Relaxed structures: AgCd

In AgCd, every Ag atom was replaced by Ca, Sr or Ba. Each began in the structure of AgCd, and the atoms and the lattice relaxed within its symmetry.

AgCd (Pm-3m), relaxed in PBE (Quantum ESPRESSO):
{"group": "Pm-3m", "cell": {"a": 3.38}, "sites": [["Ag", "1a", 0, 0, 0], ["Cd", "1b", 0.5, 0.5, 0.5]]}

CaCd (Pm-3m), relaxed in PBE (Quantum ESPRESSO):
{"group": "Pm-3m", "cell": {"a": 3.835}, "sites": [["Ca", "1a", 0, 0, 0], ["Cd", "1b", 0.5, 0.5, 0.5]]}

CaCd (Pm-3m), relaxed in r2SCAN (VASP):
{"group": "Pm-3m", "cell": {"a": 3.826}, "sites": [["Ca", "1a", 0, 0, 0], ["Cd", "1b", 0.5, 0.5, 0.5]]}

SrCd (Pm-3m), relaxed in PBE (Quantum ESPRESSO):
{"group": "Pm-3m", "cell": {"a": 4.053}, "sites": [["Cd", "1b", 0.5, 0.5, 0.5], ["Sr", "1a", 0, 0, 0]]}

BaCd (Pm-3m), relaxed in PBE (Quantum ESPRESSO):
{"group": "Pm-3m", "cell": {"a": 4.242}, "sites": [["Ba", "1a", 0, 0, 0], ["Cd", "1b", 0.5, 0.5, 0.5]]}

BaCd (Pm-3m), relaxed in LDA (VASP):
{"group": "Pm-3m", "cell": {"a": 4.074}, "sites": [["Ba", "1a", 0, 0, 0], ["Cd", "1b", 0.5, 0.5, 0.5]]}
